Relaxed structures: BaZrO3

In BaZrO3, one Zr atom in 8 was replaced by Li, Cr or Ir. All runs used one cell of 40 atoms, in which the atoms and the lattice relaxed.

BaZrO3 (Pm-3m), relaxed in HISS:
{"group": "Pm-3m", "cell": {"a": 4.181}, "sites": [["Ba", "1a", 0, 0, 0], ["O", "3c", 0, 0.5, 0.5], ["Zr", "1b", 0.5, 0.5, 0.5]]}

Li substituting for Zr in BaZrO3 (Pm-3m), 1 in 8, spin-polarized, relaxed in r2SCAN:
{"group": "Pm-3m", "cell": {"a": 8.401}, "sites": [["Ba", "8g", 0.244, 0.244, 0.244], ["Li", "1a", 0, 0, 0], ["O", "6e", 0, 0, 0.2562], ["O", "6f", 0.2494, 0.5, 0.5], ["O", "12h", 0, 0.2503, 0.5], ["Zr", "1b", 0.5, 0.5, 0.5], ["Zr", "3c", 0, 0.5, 0.5], ["Zr", "3d", 0, 0, 0.5]]}

Li substituting for Zr in BaZrO3 (Pm-3m), 1 in 8, spin-polarized, relaxed in PBEsol:
{"group": "Pm-3m", "cell": {"a": 8.351}, "sites": [["Ba", "8g", 0.242, 0.242, 0.242], ["Li", "1a", 0, 0, 0], ["O", "6e", 0, 0, 0.2554], ["O", "6f", 0.2494, 0.5, 0.5], ["O", "12h", 0, 0.2504, 0.5], ["Zr", "1b", 0.5, 0.5, 0.5], ["Zr", "3c", 0, 0.5, 0.5], ["Zr", "3d", 0, 0, 0.5]]}

Li substituting for Zr in BaZrO3 (Pm-3m), 1 in 8, spin-polarized, relaxed in r2SCAN+rVV10:
{"group": "Pm-3m", "cell": {"a": 8.374}, "sites": [["Ba", "8g", 0.2439, 0.2439, 0.2439], ["Li", "1a", 0, 0, 0], ["O", "6e", 0, 0, 0.2555], ["O", "6f", 0.2494, 0.5, 0.5], ["O", "12h", 0, 0.2502, 0.5], ["Zr", "1b", 0.5, 0.5, 0.5], ["Zr", "3c", 0, 0.5, 0.5], ["Zr", "3d", 0, 0, 0.5]]}

Li substituting for Zr in BaZrO3 (Pm-3m), 1 in 8, spin-polarized, relaxed in HISS:
{"group": "Pm-3m", "cell": {"a": 8.355}, "sites": [["Ba", "8g", 0.2477, 0.2477, 0.2477], ["Li", "1a", 0, 0, 0], ["O", "6e", 0, 0, 0.2579], ["O", "6f", 0.2497, 0.5, 0.5], ["O", "12h", 0, 0.2499, 0.5], ["Zr", "1b", 0.5, 0.5, 0.5], ["Zr", "3c", 0, 0.5, 0.5], ["Zr", "3d", 0, 0, 0.5]]}

Cr substituting for Zr in BaZrO3 (Pm-3m), 1 in 8, spin-polarized, relaxed in r2SCAN:
{"group": "Pm-3m", "cell": {"a": 8.343}, "sites": [["Ba", "8g", 0.2461, 0.2461, 0.2461], ["Cr", "1a", 0, 0, 0], ["O", "6e", 0, 0, 0.2389], ["O", "6f", 0.2491, 0.5, 0.5], ["O", "12h", 0, 0.2487, 0.5], ["Zr", "1b", 0.5, 0.5, 0.5], ["Zr", "3c", 0, 0.5, 0.5], ["Zr", "3d", 0, 0, 0.5]]}

Cr substituting for Zr in BaZrO3 (Pm-3m), 1 in 8, spin-polarized, relaxed in PBEsol:
{"group": "Pm-3m", "cell": {"a": 8.291}, "sites": [["Ba", "8g", 0.2461, 0.2461, 0.2461], ["Cr", "1a", 0, 0, 0], ["O", "6e", 0, 0, 0.2384], ["O", "6f", 0.2491, 0.5, 0.5], ["O", "12h", 0, 0.2488, 0.5], ["Zr", "1b", 0.5, 0.5, 0.5], ["Zr", "3c", 0, 0.5, 0.5], ["Zr", "3d", 0, 0, 0.5]]}

Cr substituting for Zr in BaZrO3 (Pm-3m), 1 in 8, spin-polarized, relaxed in r2SCAN+rVV10:
{"group": "Pm-3m", "cell": {"a": 8.319}, "sites": [["Ba", "8g", 0.2462, 0.2462, 0.2462], ["Cr", "1a", 0, 0, 0], ["O", "6e", 0, 0, 0.2389], ["O", "6f", 0.2491, 0.5, 0.5], ["O", "12h", 0, 0.2487, 0.5], ["Zr", "1b", 0.5, 0.5, 0.5], ["Zr", "3c", 0, 0.5, 0.5], ["Zr", "3d", 0, 0, 0.5]]}

Ir substituting for Zr in BaZrO3 (Pm-3m), 1 in 8, spin-polarized, relaxed in r2SCAN:
{"group": "Pm-3m", "cell": {"a": 8.362}, "sites": [["Ba", "8g", 0.2474, 0.2474, 0.2474], ["Ir", "1a", 0, 0, 0], ["O", "6e", 0, 0, 0.2445], ["O", "6f", 0.2494, 0.5, 0.5], ["O", "12h", 0, 0.2492, 0.5], ["Zr", "1b", 0.5, 0.5, 0.5], ["Zr", "3c", 0, 0.5, 0.5], ["Zr", "3d", 0, 0, 0.5]]}

Ir substituting for Zr in BaZrO3 (Pm-3m), 1 in 8, spin-polarized, relaxed in PBEsol:
{"group": "Pm-3m", "cell": {"a": 8.31}, "sites": [["Ba", "8g", 0.2476, 0.2476, 0.2476], ["Ir", "1a", 0, 0, 0], ["O", "6e", 0, 0, 0.2442], ["O", "6f", 0.2495, 0.5, 0.5], ["O", "12h", 0, 0.2493, 0.5], ["Zr", "1b", 0.5, 0.5, 0.5], ["Zr", "3c", 0, 0.5, 0.5], ["Zr", "3d", 0, 0, 0.5]]}

Ir substituting for Zr in BaZrO3 (Pm-3m), 1 in 8, spin-polarized, relaxed in r2SCAN+rVV10:
{"group": "Pm-3m", "cell": {"a": 8.337}, "sites": [["Ba", "8g", 0.2474, 0.2474, 0.2474], ["Ir", "1a", 0, 0, 0], ["O", "6e", 0, 0, 0.2445], ["O", "6f", 0.2495, 0.5, 0.5], ["O", "12h", 0, 0.2493, 0.5], ["Zr", "1b", 0.5, 0.5, 0.5], ["Zr", "3c", 0, 0.5, 0.5], ["Zr", "3d", 0, 0, 0.5]]}
